Computed properties of SnSi4C (Cm)

The starting structure is that of Si (Cmcm), with 1/6 of the Si replaced by Sn and 1/6 of the Si replaced by C in one ordered arrangement.

PBE: plane-wave DFT (VASP), gave the structure
MACE-MPA-0: machine-learned potential, relaxed for itself

Computing times, on virtual CPUs of a shared server
Method | k-points | One run
PBE (VASP) | 9×9×3 | 3.3 min on 6 CPUs
MACE-MPA-0 | n/a | under 1 s on 1 CPU
One run is the wall time to compute the 12-atom cell from scratch, at fixed geometry with those k-points, plus any analysis of its bands, orbitals and charges, which differs between methods.

The density of states is a broadened average over interpolated bands, and can be 20% or more from the value at the Fermi level itself. The formation energy's elemental references include diamond-cubic C.

Monoclinic, Cm (No. 8), with a = 10.316 Å, b = 3.716 Å, c = 12.522 Å, β = 90.5°
C 2a (0.7545, 0, 0.9152), 2a (0.5953, 0, 0.6816)
Si 2a (0.7388, 0, 0.5903), 2a (0.2448, 0, 0.4727), 2a (0.2433, 0, 0.9937), 2a (0.4242, 0, 0.3589), 2a (0.5874, 0, 0.8331), 2a (0.0310, 0, 0.4225), 2a (0.9458, 0, 0.8902), 2a (0.0362, 0, 0.0598)
Sn 2a (0.4135, 0, 0.1508), 2a (0.9852, 0, 0.6313)

At 0 K, MACE-MPA-0 finds no imaginary vibration in a supercell of 48 atoms. In PBE it is unstable against its elements.

Method | Formation energy (eV/atom) | Volume per atom (Å³) | Bulk modulus (GPa) | Density of states within 0.4 eV of E_F (states/eV per atom)
PBE | 0.380 | 20.00 | n/a | 0.12
MACE-MPA-0 | 0.335 | 19.75 | 71 | n/a

It has no band gap in PBE. With 12×12×4 k-points in place of 9×9×3, PBE gives a density of states within 0.4 eV of E_F of 0.14 states/eV per atom.